Relaxed structures: Cd6S5Se

Biaxial strain was applied to Cd6S5Se in the (001) plane. Positive strain is tensile. Indices refer to the conventional cell of the ordered crystal (Cm). On the hexagonal axes of the simpler crystal in which S and Se aren't told apart, (001) is of the type {10-11}. The atoms and the rest of the lattice relaxed, so that the only stress is the imposed one.

Cd6S5Se (Cm), +1% biaxial strain in the (001) plane, relaxed in PBEsol (VASP):
{"group": "Cm", "cell": {"a": 15.492, "b": 4.201, "c": 9.773, "beta": 105.45}, "sites": [["Cd", "2a", 0.0569, 0, 0.6098], ["Cd", "2a", 0.1115, 0, 0.224], ["Cd", "2a", 0.2157, 0.5, 0.9416], ["Cd", "2a", 0.2785, 0.5, 0.5581], ["Cd", "2a", 0.3906, 0, 0.2879], ["Cd", "2a", 0.4476, 0, 0.8842], ["S", "2a", 0.0957, 0.5, 0.0731], ["S", "2a", 0.1504, 0.5, 0.6758], ["S", "2a", 0.2633, 0, 0.4069], ["S", "2a", 0.4323, 0.5, 0.7341], ["S", "2a", 0.4853, 0.5, 0.3462], ["Se", "2a", 0.3183, 0, 0.0124]]}

Cd6S5Se (Cm), +2% biaxial strain in the (001) plane, relaxed in PBEsol (VASP):
{"group": "Cm", "cell": {"a": 15.645, "b": 4.242, "c": 9.656, "beta": 105.67}, "sites": [["Cd", "2a", 0.057, 0, 0.6101], ["Cd", "2a", 0.1118, 0, 0.2255], ["Cd", "2a", 0.2159, 0.5, 0.9422], ["Cd", "2a", 0.2788, 0.5, 0.5595], ["Cd", "2a", 0.3906, 0, 0.2881], ["Cd", "2a", 0.4483, 0, 0.8853], ["S", "2a", 0.0965, 0.5, 0.0747], ["S", "2a", 0.1491, 0.5, 0.6728], ["S", "2a", 0.264, 0, 0.4083], ["S", "2a", 0.433, 0.5, 0.7353], ["S", "2a", 0.4839, 0.5, 0.3432], ["Se", "2a", 0.3171, 0, 0.0091]]}

Cd6S5Se (Cm), +3% biaxial strain in the (001) plane, relaxed in PBEsol (VASP):
{"group": "Cm", "cell": {"a": 15.799, "b": 4.284, "c": 9.536, "beta": 105.89}, "sites": [["Cd", "2a", 0.0571, 0, 0.6106], ["Cd", "2a", 0.1122, 0, 0.2269], ["Cd", "2a", 0.2161, 0.5, 0.943], ["Cd", "2a", 0.2791, 0.5, 0.5606], ["Cd", "2a", 0.3907, 0, 0.2883], ["Cd", "2a", 0.4488, 0, 0.8863], ["S", "2a", 0.0973, 0.5, 0.0762], ["S", "2a", 0.1479, 0.5, 0.6699], ["S", "2a", 0.2648, 0, 0.4096], ["S", "2a", 0.4336, 0.5, 0.7365], ["S", "2a", 0.4827, 0.5, 0.3403], ["Se", "2a", 0.3158, 0, 0.0057]]}

Cd6S5Se (Cm), +3% biaxial strain in the (001) plane, other dimensions held, relaxed in PBEsol (VASP):
{"group": "Cm", "cell": {"a": 15.799, "b": 4.284, "c": 9.908, "beta": 105.68}, "sites": [["Cd", "2a", 0.0567, 0, 0.6101], ["Cd", "2a", 0.1113, 0, 0.2241], ["Cd", "2a", 0.2162, 0.5, 0.9418], ["Cd", "2a", 0.2782, 0.5, 0.5581], ["Cd", "2a", 0.3905, 0, 0.2876], ["Cd", "2a", 0.4478, 0, 0.8845], ["S", "2a", 0.0962, 0.5, 0.0731], ["S", "2a", 0.1501, 0.5, 0.6755], ["S", "2a", 0.2636, 0, 0.4071], ["S", "2a", 0.4323, 0.5, 0.7345], ["S", "2a", 0.4851, 0.5, 0.346], ["Se", "2a", 0.3181, 0, 0.0116]]}
